Crystal record: La3Pd4Pb4 (Immm)

La3Pd4Pb4 was built from La3Pd4Si4 (Immm) by replacing Si by Pb.

The geometry is from r2SCAN (our DFT code, 500 eV cutoff) under symmetry constraints. Values from the hybrid HSE06 (our DFT code), PBEsol (our DFT code) and the machine-learned potential PET-OMAD-S follow a separate relaxation.

Computing times, on virtual CPUs of a shared AMD EPYC server
Method | k-points | One run
r2SCAN (our DFT code) | 7×7×7 | 1.9 min on 2 CPUs
r2SCAN (VASP) | 7×7×7 | not given
PBEsol (our DFT code) | 7×7×7 | 1.9 min on 1 CPU
r2SCAN+SOC (our DFT code) | 7×7×7 | 3.4 min on 4 CPUs
TM (VASP) | 7×7×7 | not given
HSE06 (our DFT code) | 7×7×7 | 88 s on 16 CPUs
PET-OMAD-S | n/a | under 1 s on 1 CPU
One run is the wall time to compute the 11-atom cell from scratch, at fixed geometry with those k-points, plus any analysis of its bands, orbitals and charges, which differs between methods.

A machine-learned potential finds that this structure, once disturbed, distorts and gains at least 17 meV per atom. HSE06 tends to make a metal's bands too wide and its moments too large, so a GGA is often nearer to measurement. The density of states is a broadened average over interpolated bands, and can be 20% or more from the value at the Fermi level itself.

The crystal is orthorhombic (Immm). Its primitive cell in fractional coordinates:
a, b, c = 4.163, 4.914, 14.132 Å; α, β, γ = 100.01°, 98.47°, 90°
Pb 0.5541 0.5541 0.1083
Pb 0.4459 0.4459 0.8917
Pb 0.3058 0.8058 0.6116
Pb 0.6942 0.1942 0.3884
Pd 0.7403 0.7403 0.4805
Pd 0.2597 0.2597 0.5195
Pd 0.4053 0.9053 0.8105
Pd 0.5947 0.0947 0.1895
La 0 0 0
La 0.1528 0.6528 0.3055
La 0.8472 0.3472 0.6945

Method | Formation energy (eV/atom) | Volume per atom (Å³) | Density of states within 0.4 eV of E_F (states/eV per atom) | Highest phonon at Γ (cm⁻¹)
r2SCAN | −0.700 | 25.59 | 0.59 | n/a
HSE06 | −0.791 | 25.42 | 0.47 | n/a
PBEsol | −0.593 | 24.41 | 0.59 | 175
PET-OMAD-S | −0.617 | 24.34 | n/a | 164

It has no band gap in r2SCAN. It has none in HSE06 either.

At 0 K, PBEsol finds a vibration that is very soft or unstable.